Hf2Nb2CN3 (Pmmm)

Hf2Nb2CN3 was derived from Hf2Zr2CN3 (Pmmm; itself made from HfN by substitution) by replacing Zr by Nb.

How was it computed?
The geometry is from r2SCAN (our DFT code, 500 eV cutoff) under symmetry constraints. Values from PBEsol (our DFT code) follow a separate relaxation.

Computing times, on virtual CPUs of a shared AMD EPYC server
Method | k-points | One run
r2SCAN (our DFT code) | 11×8×6 | 60 s on 1 CPU
PBEsol (our DFT code) | 11×8×6 | 40 s on 1 CPU
OFR2 (VASP) | 11×8×6 | not given
LAK (VASP) | 11×8×6 | not given
HSE06 (our DFT code) | 9×7×5 | 51 s on 4 CPUs
PBEsol+DMFT (w2dynamics) | 12×8×6 | not given
One run is the wall time to compute the 8-atom cell from scratch, at fixed geometry with those k-points, plus any analysis of its bands, orbitals and charges, which differs between methods. DMFT's k-points and times are for primitive cells, which can have fewer atoms, and one run covers its bands and all the iterations of its loop.

The formation energy's elemental references include diamond-cubic C. The resistivity is only the part that phonons cause in a perfect, ordered crystal, by the Boltzmann equation with harmonic phonons and no thermal expansion. In tests, half of 74 compounds measured 1.1 to 2 times r2SCAN's value, or 1.2 to 2.1 times PBEsol's, in part from their defects. A quarter measured more, carbides often several times as much, and a few about a third less than was computed. Spin-orbit coupling is left out, and can matter with Hf: in tests with Ta, W, Re, Ir and Pt, leaving it out put the resistivity 4 to 36% low. With a mean free path under about 3 nm a real metal's resistivity begins to saturate. That is left out, and may be why PBEsol puts titanium's and vanadium's about 25% high. Vanadium's is 60% high in r2SCAN, which makes its coupling too strong. The mean over directions is the inverse of the mean conductivity, and is near a polycrystal's value.

Where are the atoms?
The crystal is orthorhombic (Pmmm). Its primitive cell in JSON:
{"lattice_angstrom": [[3.1704, 0.0, 0.0], [0.0, 4.5089, 0.0], [0.0, 0.0, 6.3592]], "species": ["C", "N", "N", "N", "Nb", "Nb", "Hf", "Hf"], "fractional": [[0.5, 0.0, 0.5], [0.0, 0.5, 0.7534], [0.0, 0.5, 0.2466], [0.5, 0.0, 0.0], [0.0, 0.0, 0.7339], [0.0, 0.0, 0.2661], [0.5, 0.5, 0.5], [0.5, 0.5, 0.0]]}

What does the calculation predict?
Property | Method and value
Formation energy (eV/atom) | r2SCAN gives −1.410, PBEsol gives −1.391
Volume per atom (Å³) | r2SCAN gives 11.36, PBEsol gives 11.13
Resistivity from phonons at 300 K (mean over directions), in μΩ cm | r2SCAN gives 32.4, PBEsol gives 22.4
Bulk modulus (GPa) | PBEsol gives 294

It has no band gap in r2SCAN, and the states at the Fermi level are mainly Nb d and Hf d. It has none in HSE06 either. Dynamical mean-field theory (PBEsol+DMFT in w2dynamics; U = 3.1 eV and J = 0.48 eV on Nb d; a static U of 6 eV on N p) describes the paramagnet at 600 K. Such results depend on U and J, and some true Mott insulators stay metals. The paramagnet is a Fermi liquid. It has a mass enhancement of 1.1 and no large unscreened d moment.

What is known of its stability?
At 0 K, r2SCAN finds no imaginary vibration in a supercell of 192 atoms.